Relaxed structures: Ti2NbAl3

In Ti2NbAl3, one Al atom in 18 (next to 4 Al, 2 Nb and 6 Ti) was replaced by Zn or In. All runs used one cell of 36 atoms, in which the atoms and the lattice relaxed.

Ti2NbAl3 (Cmmm), relaxed in GAM (VASP):
{"group": "Cmmm", "cell": {"a": 3.982, "b": 11.979, "c": 4.025}, "sites": [["Al", "2c", 0, 0.5, 0.5], ["Al", "4j", 0, 0.1682, 0.5], ["Nb", "2a", 0, 0, 0], ["Ti", "4i", 0, 0.3329, 0]]}

Ti2NbAl3 (Cmmm), relaxed in HSE06 (our DFT code):
{"group": "Cmmm", "cell": {"a": 3.981, "b": 11.935, "c": 4.077}, "sites": [["Al", "2c", 0, 0.5, 0.5], ["Al", "4j", 0, 0.1679, 0.5], ["Nb", "2a", 0, 0, 0], ["Ti", "4i", 0, 0.3329, 0]]}

Zn substituting for Al (next to 4 Al, 2 Nb and 6 Ti) in Ti2NbAl3 (Cmmm), 1 in 18, relaxed in r2SCAN (our DFT code):
{"group": "Amm2", "cell": {"a": 8.159, "b": 11.923, "c": 11.962}, "sites": [["Al", "2a", 0, 0, 0.1659], ["Al", "2a", 0, 0, 0.8339], ["Al", "2b", 0.5, 0, 0.1639], ["Al", "2b", 0.5, 0, 0.5029], ["Al", "2b", 0.5, 0, 0.8331], ["Al", "4d", 0, 0.1626, 0.3349], ["Al", "4d", 0, 0.1651, 0.6626], ["Al", "4d", 0, 0.1665, 0.0023], ["Al", "4e", 0.5, 0.1671, 0.6663], ["Al", "4e", 0.5, 0.1672, 0.001], ["Al", "4e", 0.5, 0.169, 0.3329], ["Nb", "4c", 0.2562, 0, 0.333], ["Nb", "8f", 0.2445, 0.167, 0.8332], ["Ti", "4c", 0.2512, 0, 0.667], ["Ti", "4c", 0.2522, 0, 0.9998], ["Ti", "8f", 0.2469, 0.1669, 0.1666], ["Ti", "8f", 0.2508, 0.1663, 0.4999], ["Zn", "2a", 0, 0, 0.5017]]}

Zn substituting for Al (next to 4 Al, 2 Nb and 6 Ti) in Ti2NbAl3 (Cmmm), 1 in 18, relaxed in PBEsol (our DFT code):
{"group": "Amm2", "cell": {"a": 8.114, "b": 11.825, "c": 11.914}, "sites": [["Al", "2a", 0, 0, 0.1658], ["Al", "2a", 0, 0, 0.8339], ["Al", "2b", 0.5, 0, 0.1638], ["Al", "2b", 0.5, 0, 0.5032], ["Al", "2b", 0.5, 0, 0.8329], ["Al", "4d", 0, 0.162, 0.3355], ["Al", "4d", 0, 0.1647, 0.662], ["Al", "4d", 0, 0.1665, 0.0024], ["Al", "4e", 0.5, 0.1672, 0.001], ["Al", "4e", 0.5, 0.1673, 0.6665], ["Al", "4e", 0.5, 0.1693, 0.3327], ["Nb", "4c", 0.2569, 0, 0.3331], ["Nb", "8f", 0.2435, 0.1672, 0.8332], ["Ti", "4c", 0.2512, 0, 0.6672], ["Ti", "4c", 0.2531, 0, 0.9995], ["Ti", "8f", 0.246, 0.1669, 0.1668], ["Ti", "8f", 0.2515, 0.1662, 0.4998], ["Zn", "2a", 0, 0, 0.5016]]}

Zn substituting for Al (next to 4 Al, 2 Nb and 6 Ti) in Ti2NbAl3 (Cmmm), 1 in 18, relaxed in GAM (VASP):
{"group": "Amm2", "cell": {"a": 8.051, "b": 11.938, "c": 11.985}, "sites": [["Al", "2a", 0, 0, 0.1658], ["Al", "2a", 0, 0, 0.8335], ["Al", "2b", 0.5, 0, 0.1644], ["Al", "2b", 0.5, 0, 0.502], ["Al", "2b", 0.5, 0, 0.8335], ["Al", "4d", 0, 0.1653, 0.3338], ["Al", "4d", 0, 0.1662, 0.6646], ["Al", "4d", 0, 0.1669, 0.0016], ["Al", "4e", 0.5, 0.1667, 0.0014], ["Al", "4e", 0.5, 0.1669, 0.6657], ["Al", "4e", 0.5, 0.1675, 0.3329], ["Nb", "4c", 0.2531, 0, 0.3327], ["Nb", "8f", 0.2487, 0.1669, 0.8334], ["Ti", "4c", 0.2503, 0, 0.0005], ["Ti", "4c", 0.251, 0, 0.6668], ["Ti", "8f", 0.249, 0.1669, 0.166], ["Ti", "8f", 0.2512, 0.1666, 0.5003], ["Zn", "2a", 0, 0, 0.5014]]}

Zn substituting for Al (next to 4 Al, 2 Nb and 6 Ti) in Ti2NbAl3 (Cmmm), 1 in 18, relaxed in HSE06 (our DFT code):
{"group": "Amm2", "cell": {"a": 8.143, "b": 11.928, "c": 11.939}, "sites": [["Al", "2a", 0, 0, 0.1667], ["Al", "2a", 0, 0, 0.834], ["Al", "2b", 0.5, 0, 0.1632], ["Al", "2b", 0.5, 0, 0.5033], ["Al", "2b", 0.5, 0, 0.8333], ["Al", "4d", 0, 0.1609, 0.3349], ["Al", "4d", 0, 0.1647, 0.6622], ["Al", "4d", 0, 0.166, 0.0029], ["Al", "4e", 0.5, 0.1671, 0.0001], ["Al", "4e", 0.5, 0.1671, 0.6672], ["Al", "4e", 0.5, 0.1707, 0.3329], ["Nb", "4c", 0.2606, 0, 0.3328], ["Nb", "8f", 0.2411, 0.1668, 0.8333], ["Ti", "4c", 0.2531, 0, 0.0001], ["Ti", "4c", 0.2532, 0, 0.6668], ["Ti", "8f", 0.247, 0.167, 0.1665], ["Ti", "8f", 0.2511, 0.1665, 0.5], ["Zn", "2a", 0, 0, 0.5005]]}

In substituting for Al (next to 4 Al, 2 Nb and 6 Ti) in Ti2NbAl3 (Cmmm), 1 in 18, relaxed in r2SCAN (our DFT code):
{"group": "Amm2", "cell": {"a": 8.188, "b": 11.981, "c": 12.009}, "sites": [["Al", "2a", 0, 0, 0.1663], ["Al", "2a", 0, 0, 0.8338], ["Al", "2b", 0.5, 0, 0.1622], ["Al", "2b", 0.5, 0, 0.5034], ["Al", "2b", 0.5, 0, 0.8343], ["Al", "4d", 0, 0.1662, 0.3315], ["Al", "4d", 0, 0.1669, 0.0013], ["Al", "4d", 0, 0.1691, 0.6668], ["Al", "4e", 0.5, 0.166, 0.0017], ["Al", "4e", 0.5, 0.1676, 0.6663], ["Al", "4e", 0.5, 0.1693, 0.3322], ["In", "2a", 0, 0, 0.5015], ["Nb", "4c", 0.2626, 0, 0.331], ["Nb", "8f", 0.2496, 0.1668, 0.8336], ["Ti", "4c", 0.2527, 0, 0.9996], ["Ti", "4c", 0.2563, 0, 0.6693], ["Ti", "8f", 0.2484, 0.1664, 0.1663], ["Ti", "8f", 0.2572, 0.1684, 0.4999]]}

In substituting for Al (next to 4 Al, 2 Nb and 6 Ti) in Ti2NbAl3 (Cmmm), 1 in 18, relaxed in PBEsol (our DFT code):
{"group": "Amm2", "cell": {"a": 8.135, "b": 11.898, "c": 11.955}, "sites": [["Al", "2a", 0, 0, 0.1662], ["Al", "2a", 0, 0, 0.8339], ["Al", "2b", 0.5, 0, 0.1622], ["Al", "2b", 0.5, 0, 0.5035], ["Al", "2b", 0.5, 0, 0.8342], ["Al", "4d", 0, 0.1661, 0.3317], ["Al", "4d", 0, 0.1669, 0.0013], ["Al", "4d", 0, 0.1689, 0.6666], ["Al", "4e", 0.5, 0.166, 0.0018], ["Al", "4e", 0.5, 0.1677, 0.6662], ["Al", "4e", 0.5, 0.1693, 0.3321], ["In", "2a", 0, 0, 0.5014], ["Nb", "4c", 0.2629, 0, 0.331], ["Nb", "8f", 0.2499, 0.1669, 0.8335], ["Ti", "4c", 0.2533, 0, 0.9995], ["Ti", "4c", 0.2559, 0, 0.6696], ["Ti", "8f", 0.248, 0.1664, 0.1665], ["Ti", "8f", 0.2575, 0.1685, 0.4998]]}

In substituting for Al (next to 4 Al, 2 Nb and 6 Ti) in Ti2NbAl3 (Cmmm), 1 in 18, relaxed in GAM (VASP):
{"group": "Amm2", "cell": {"a": 8.083, "b": 11.981, "c": 12.033}, "sites": [["Al", "2a", 0, 0, 0.1667], ["Al", "2a", 0, 0, 0.833], ["Al", "2b", 0.5, 0, 0.162], ["Al", "2b", 0.5, 0, 0.5028], ["Al", "2b", 0.5, 0, 0.8352], ["Al", "4d", 0, 0.1667, 0.3312], ["Al", "4d", 0, 0.1678, 0.0013], ["Al", "4d", 0, 0.1692, 0.6673], ["Al", "4e", 0.5, 0.1651, 0.0015], ["Al", "4e", 0.5, 0.1678, 0.6664], ["Al", "4e", 0.5, 0.1688, 0.3319], ["In", "2a", 0, 0, 0.5016], ["Nb", "4c", 0.261, 0, 0.3307], ["Nb", "8f", 0.2507, 0.1668, 0.8337], ["Ti", "4c", 0.25, 0, 0.0002], ["Ti", "4c", 0.257, 0, 0.6693], ["Ti", "8f", 0.2505, 0.1664, 0.1657], ["Ti", "8f", 0.2579, 0.1686, 0.5004]]}

In substituting for Al (next to 4 Al, 2 Nb and 6 Ti) in Ti2NbAl3 (Cmmm), 1 in 18, relaxed in HSE06 (our DFT code):
{"group": "Amm2", "cell": {"a": 8.176, "b": 11.972, "c": 11.984}, "sites": [["Al", "2a", 0, 0, 0.167], ["Al", "2a", 0, 0, 0.8336], ["Al", "2b", 0.5, 0, 0.1621], ["Al", "2b", 0.5, 0, 0.5031], ["Al", "2b", 0.5, 0, 0.8341], ["Al", "4d", 0, 0.1659, 0.3315], ["Al", "4d", 0, 0.1667, 0.0014], ["Al", "4d", 0, 0.1687, 0.6667], ["Al", "4e", 0.5, 0.166, 0.0012], ["Al", "4e", 0.5, 0.1675, 0.6666], ["Al", "4e", 0.5, 0.1698, 0.3326], ["In", "2a", 0, 0, 0.5007], ["Nb", "4c", 0.2644, 0, 0.331], ["Nb", "8f", 0.249, 0.1663, 0.8336], ["Ti", "4c", 0.2526, 0, 0.0001], ["Ti", "4c", 0.2579, 0, 0.6684], ["Ti", "8f", 0.2484, 0.1665, 0.1661], ["Ti", "8f", 0.2573, 0.1683, 0.5003]]}
